Relaxed structures: InGaPAs

In InGaPAs, every P atom was replaced by N or Sb. Each began in the structure of InGaPAs, and the atoms and the lattice relaxed within its symmetry.

InGaPAs (Pm), relaxed in LDA (CP2K):
{"group": "Pm", "cell": {"a": 7.038, "b": 4.032, "c": 9.932, "beta": 90.42}, "sites": [["As", "1a", 0.3446, 0, 0.5804], ["As", "1b", 0.4859, 0.5, 0.2547], ["As", "1b", 0.8223, 0.5, 0.5908], ["Ga", "1b", 0.1604, 0.5, 0.1641], ["Ga", "1b", 0.5007, 0.5, 0.5009], ["Ga", "1b", 0.8347, 0.5, 0.8383], ["In", "1a", 0.0001, 0, 0.4922], ["In", "1a", 0.3321, 0, 0.8412], ["In", "1a", 0.6731, 0, 0.1624], ["P", "1a", 0.0141, 0, 0.2394], ["P", "1a", 0.6809, 0, 0.9095], ["P", "1b", 0.1513, 0.5, 0.926]]}

InGaNAs (Pm), relaxed in r2SCAN (VASP):
{"group": "Pm", "cell": {"a": 6.567, "b": 3.683, "c": 9.371, "beta": 90.27}, "sites": [["As", "1a", 0.3317, 0, 0.5984], ["As", "1b", 0.4767, 0.5, 0.2513], ["As", "1b", 0.8432, 0.5, 0.5959], ["Ga", "1b", 0.1318, 0.5, 0.1498], ["Ga", "1b", 0.5115, 0.5, 0.5084], ["Ga", "1b", 0.8386, 0.5, 0.8622], ["In", "1a", 0.0086, 0, 0.4466], ["In", "1a", 0.3199, 0, 0.8759], ["In", "1a", 0.6986, 0, 0.1425], ["N", "1a", 0.0144, 0, 0.2157], ["N", "1a", 0.6903, 0, 0.9115], ["N", "1b", 0.1346, 0.5, 0.9418]]}

InGaNAs (Pm), relaxed in PBEsol (VASP):
{"group": "Pm", "cell": {"a": 6.559, "b": 3.633, "c": 9.418, "beta": 90.45}, "sites": [["As", "1a", 0.3277, 0, 0.5989], ["As", "1b", 0.4741, 0.5, 0.2548], ["As", "1b", 0.8487, 0.5, 0.598], ["Ga", "1b", 0.1295, 0.5, 0.1483], ["Ga", "1b", 0.5152, 0.5, 0.511], ["Ga", "1b", 0.8393, 0.5, 0.865], ["In", "1a", 0.0086, 0, 0.442], ["In", "1a", 0.3211, 0, 0.8761], ["In", "1a", 0.6975, 0, 0.1399], ["N", "1a", 0.0127, 0, 0.2135], ["N", "1a", 0.6899, 0, 0.9106], ["N", "1b", 0.1357, 0.5, 0.942]]}

InGaNAs (Pm), relaxed in LDA (CP2K):
{"group": "Pm", "cell": {"a": 6.511, "b": 3.616, "c": 9.355, "beta": 90.44}, "sites": [["As", "1a", 0.3278, 0, 0.5988], ["As", "1b", 0.4747, 0.5, 0.2545], ["As", "1b", 0.8477, 0.5, 0.5977], ["Ga", "1b", 0.1304, 0.5, 0.1488], ["Ga", "1b", 0.5142, 0.5, 0.5107], ["Ga", "1b", 0.8394, 0.5, 0.8644], ["In", "1a", 0.0077, 0, 0.4428], ["In", "1a", 0.3221, 0, 0.876], ["In", "1a", 0.6969, 0, 0.1404], ["N", "1a", 0.0129, 0, 0.2137], ["N", "1a", 0.6898, 0, 0.9105], ["N", "1b", 0.1363, 0.5, 0.9417]]}

InGaSbAs (Pm), relaxed in r2SCAN (VASP):
{"group": "Pm", "cell": {"a": 7.515, "b": 4.327, "c": 10.598, "beta": 90.44}, "sites": [["As", "1a", 0.3476, 0, 0.5687], ["As", "1b", 0.4894, 0.5, 0.2623], ["As", "1b", 0.818, 0.5, 0.5898], ["Ga", "1b", 0.1814, 0.5, 0.1722], ["Ga", "1b", 0.4997, 0.5, 0.4999], ["Ga", "1b", 0.8316, 0.5, 0.8247], ["In", "1a", 0.335, 0, 0.8151], ["In", "1a", 0.6529, 0, 0.175], ["In", "1a", 0.9982, 0, 0.513], ["Sb", "1a", 0.0118, 0, 0.2499], ["Sb", "1a", 0.6757, 0, 0.9111], ["Sb", "1b", 0.1587, 0.5, 0.9184]]}

InGaSbAs (Pm), relaxed in PBEsol (VASP):
{"group": "Pm", "cell": {"a": 7.486, "b": 4.315, "c": 10.557, "beta": 90.38}, "sites": [["As", "1a", 0.3477, 0, 0.568], ["As", "1b", 0.4893, 0.5, 0.2623], ["As", "1b", 0.8182, 0.5, 0.5896], ["Ga", "1b", 0.1811, 0.5, 0.1719], ["Ga", "1b", 0.4999, 0.5, 0.5002], ["Ga", "1b", 0.8317, 0.5, 0.8248], ["In", "1a", 0.3352, 0, 0.8147], ["In", "1a", 0.6527, 0, 0.1753], ["In", "1a", 0.9983, 0, 0.5133], ["Sb", "1a", 0.0114, 0, 0.2499], ["Sb", "1a", 0.6757, 0, 0.9115], ["Sb", "1b", 0.1589, 0.5, 0.9185]]}

InGaSbAs (Pm), relaxed in LDA (CP2K):
{"group": "Pm", "cell": {"a": 7.426, "b": 4.281, "c": 10.468, "beta": 90.38}, "sites": [["As", "1a", 0.3481, 0, 0.5681], ["As", "1b", 0.4891, 0.5, 0.262], ["As", "1b", 0.8186, 0.5, 0.5895], ["Ga", "1b", 0.1803, 0.5, 0.1717], ["Ga", "1b", 0.5002, 0.5, 0.5002], ["Ga", "1b", 0.8313, 0.5, 0.8251], ["In", "1a", 0.3349, 0, 0.8152], ["In", "1a", 0.6531, 0, 0.1752], ["In", "1a", 0.9988, 0, 0.5132], ["Sb", "1a", 0.0115, 0, 0.25], ["Sb", "1a", 0.6756, 0, 0.9115], ["Sb", "1b", 0.1585, 0.5, 0.9183]]}
